Monoclinic HgZn2Te3 from first principles

The starting structure is a calculated one from the Alexandria database (agm005850003).

Our DFT code relaxed the cell in HSE06, with our DFT code's soft PAW datasets, plane waves to 420 eV, Gaussian smearing of 0.02 eV. That geometry also served for r2SCAN+SOC (our DFT code). A copy was also relaxed with r2SCAN (our DFT code).

Computing times, on virtual CPUs of a shared AMD EPYC server
Method | k-points | One run
HSE06 (our DFT code) | 4×4×4 | 98 s on 6 CPUs
HSE06 (VASP) | 2×2×2 | not given
r2SCAN (our DFT code) | 4×4×4 | 2.3 min on 1 CPU
r2SCAN+SOC (our DFT code) | 4×4×4 | 2.2 min on 4 CPUs
r2SCAN-L (VASP) | 4×4×4 | not given
HSEsol (VASP) | 2×2×2 | not given
One run is the wall time to compute the 12-atom cell from scratch, at fixed geometry with those k-points, plus any analysis of its bands, orbitals and charges, which differs between methods. Semilocal runs correct the energies, forces and stresses of HSE06 (VASP) and HSEsol (VASP) for a coarse k-mesh, and a single run's time leaves them out.

Property | HSE06 | r2SCAN | r2SCAN+SOC
Band gap (eV) | 1.32 | 0.92 | 0.63
Formation energy (eV/atom) | −0.501 | −0.437 | n/a
Volume per atom (Å³) | 30.94 | 30.65 | n/a
Harmonic-mean electron mass (m_e) | n/a | 0.071 | 0.059
Harmonic-mean hole mass (m_e) | n/a | 0.16 | 0.13

In HSE06 the gap is direct; the valence edge is mainly Te p; the conduction edge is mainly Te s, Zn s and Hg s. PBEsol in our DFT code disagrees on the formation energy, giving −0.311 eV/atom.

At 0 K, PBEsol in our DFT code finds no imaginary vibration at the zone centre.

The crystal is monoclinic (Cc). Its primitive cell in extended XYZ format, in Å:
12
Lattice="3.8418 -6.6653 -0.0006 3.8418 6.6653 -0.0006 -2.5413 0 7.25" pbc="T T T"
Zn 2.578 -3.288 3.635
Zn 3.848 3.288 0.01
Zn 3.853 -1.106 0.005
Zn 2.582 1.106 3.63
Te 3.754 -1.096 2.675
Te 2.484 1.096 6.3
Te 2.65 -3.211 6.31
Te 3.92 3.211 2.685
Te 0.055 1.218 2.821
Te -1.216 -1.218 6.446
Hg 3.843 -5.514 0.002
Hg 2.573 5.514 3.627

Zn has 4 Te at 2.66 to 2.68 Å; Hg has 4 Te at 2.82 to 2.83 Å.